Relaxed structures: WO3

Biaxial strain was applied to WO3 in the (110) plane. Positive strain is tensile. The atoms and the rest of the lattice relaxed, so that the only stress is the imposed one.

WO3 (P-421m), relaxed in HSE06 (VASP):
{"group": "P-42_1m", "cell": {"a": 7.558, "c": 3.893}, "sites": [["O", "4e", 0.2439, 0.2561, 0.4917], ["O", "8f", 0.0053, 0.7491, 0.9952], ["W", "4e", 0.2316, 0.2684, 0.9421]]}

WO3 (P-421m), +0.5% biaxial strain in the (110) plane, relaxed in HSE06 (VASP):
{"group": "Cmm2", "cell": {"a": 10.642, "b": 10.746, "c": 3.91}, "sites": [["O", "4d", 0.2433, 0, 0.4928], ["O", "4e", 0, 0.2565, 0.5072], ["O", "8f", 0.1218, 0.1271, 0.9952], ["O", "8f", 0.1273, 0.378, 0.0048], ["W", "4d", 0.2315, 0, 0.9408], ["W", "4e", 0, 0.2682, 0.0591]]}

WO3 (P-421m), +0.5% biaxial strain in the (110) plane, relaxed in PBEsol (VASP):
{"group": "Cmm2", "cell": {"a": 10.689, "b": 10.797, "c": 3.888}, "sites": [["O", "4d", 0.2449, 0, 0.4895], ["O", "4e", 0, 0.2551, 0.5105], ["O", "8f", 0.122, 0.1272, 0.9965], ["O", "8f", 0.1274, 0.3778, 0.0035], ["W", "4d", 0.2338, 0, 0.9478], ["W", "4e", 0, 0.266, 0.0522]]}

WO3 (P-421m), +0.5% biaxial strain in the (110) plane, relaxed in r2SCAN (VASP):
{"group": "Cmm2", "cell": {"a": 10.685, "b": 10.789, "c": 3.913}, "sites": [["O", "4d", 0.2442, 0, 0.4906], ["O", "4e", 0, 0.2557, 0.5094], ["O", "8f", 0.1218, 0.1272, 0.9958], ["O", "8f", 0.1274, 0.378, 0.0043], ["W", "4d", 0.2325, 0, 0.9426], ["W", "4e", 0, 0.2673, 0.0573]]}

WO3 (P-421m), +1% biaxial strain in the (110) plane, relaxed in HSE06 (VASP):
{"group": "Cmm2", "cell": {"a": 10.596, "b": 10.8, "c": 3.929}, "sites": [["O", "4d", 0.2431, 0, 0.4941], ["O", "4e", 0, 0.2567, 0.5059], ["O", "8f", 0.1218, 0.1269, 0.9952], ["O", "8f", 0.1274, 0.3778, 0.0049], ["W", "4d", 0.2317, 0, 0.9394], ["W", "4e", 0, 0.2678, 0.0606]]}

WO3 (P-421m), +1% biaxial strain in the (110) plane, relaxed in PBEsol (VASP):
{"group": "Cmm2", "cell": {"a": 10.639, "b": 10.851, "c": 3.908}, "sites": [["O", "4d", 0.2445, 0, 0.4903], ["O", "4e", 0, 0.2553, 0.5096], ["O", "8f", 0.1219, 0.127, 0.9965], ["O", "8f", 0.1275, 0.3776, 0.0035], ["W", "4d", 0.2341, 0, 0.9458], ["W", "4e", 0, 0.2655, 0.0542]]}

WO3 (P-421m), +1% biaxial strain in the (110) plane, relaxed in r2SCAN (VASP):
{"group": "Cmm2", "cell": {"a": 10.634, "b": 10.843, "c": 3.932}, "sites": [["O", "4d", 0.2439, 0, 0.4917], ["O", "4e", 0, 0.2559, 0.5083], ["O", "8f", 0.1218, 0.1271, 0.9957], ["O", "8f", 0.1275, 0.3778, 0.0044], ["W", "4d", 0.2327, 0, 0.9408], ["W", "4e", 0, 0.2668, 0.0592]]}

WO3 (P-421m), +1.5% biaxial strain in the (110) plane, relaxed in HSE06 (VASP):
{"group": "Cmm2", "cell": {"a": 10.552, "b": 10.853, "c": 3.949}, "sites": [["O", "4d", 0.2429, 0, 0.4955], ["O", "4e", 0, 0.2567, 0.5045], ["O", "8f", 0.1218, 0.1267, 0.9952], ["O", "8f", 0.1274, 0.3776, 0.0049], ["W", "4d", 0.2319, 0, 0.9381], ["W", "4e", 0, 0.2674, 0.0618]]}

WO3 (P-421m), +1.5% biaxial strain in the (110) plane, relaxed in PBEsol (VASP):
{"group": "Cmm2", "cell": {"a": 10.589, "b": 10.904, "c": 3.927}, "sites": [["O", "4d", 0.2444, 0, 0.4914], ["O", "4e", 0, 0.2554, 0.5086], ["O", "8f", 0.1219, 0.1268, 0.9964], ["O", "8f", 0.1275, 0.3774, 0.0036], ["W", "4d", 0.2344, 0, 0.9439], ["W", "4e", 0, 0.265, 0.056]]}

WO3 (P-421m), +1.5% biaxial strain in the (110) plane, relaxed in r2SCAN (VASP):
{"group": "Cmm2", "cell": {"a": 10.589, "b": 10.896, "c": 3.952}, "sites": [["O", "4d", 0.2436, 0, 0.4929], ["O", "4e", 0, 0.2561, 0.5071], ["O", "8f", 0.1218, 0.1269, 0.9956], ["O", "8f", 0.1276, 0.3776, 0.0044], ["W", "4d", 0.2328, 0, 0.9393], ["W", "4e", 0, 0.2665, 0.0606]]}

WO3 (P-421m), +1.5% biaxial strain in the (110) plane, other dimensions held, relaxed in HSE06 (VASP):
{"group": "Cmm2", "cell": {"a": 10.693, "b": 10.853, "c": 3.949}, "sites": [["O", "4d", 0.2437, 0, 0.4979], ["O", "4e", 0, 0.2562, 0.5021], ["O", "8f", 0.1222, 0.1263, 0.9949], ["O", "8f", 0.1268, 0.3773, 0.0051], ["W", "4d", 0.231, 0, 0.9412], ["W", "4e", 0, 0.2686, 0.0588]]}

WO3 (P-421m), +1.5% biaxial strain in the (110) plane, other dimensions held, relaxed in PBEsol (VASP):
{"group": "Cmm2", "cell": {"a": 10.743, "b": 10.904, "c": 3.927}, "sites": [["O", "4d", 0.245, 0, 0.494], ["O", "4e", 0, 0.255, 0.506], ["O", "8f", 0.1223, 0.1265, 0.9962], ["O", "8f", 0.1269, 0.3772, 0.0038], ["W", "4d", 0.233, 0, 0.9476], ["W", "4e", 0, 0.2666, 0.0523]]}

WO3 (P-421m), +1.5% biaxial strain in the (110) plane, other dimensions held, relaxed in r2SCAN (VASP):
{"group": "Cmm2", "cell": {"a": 10.735, "b": 10.896, "c": 3.952}, "sites": [["O", "4d", 0.2444, 0, 0.4954], ["O", "4e", 0, 0.2555, 0.5046], ["O", "8f", 0.1222, 0.1265, 0.9954], ["O", "8f", 0.1269, 0.3774, 0.0047], ["W", "4d", 0.2318, 0, 0.9426], ["W", "4e", 0, 0.2678, 0.0573]]}
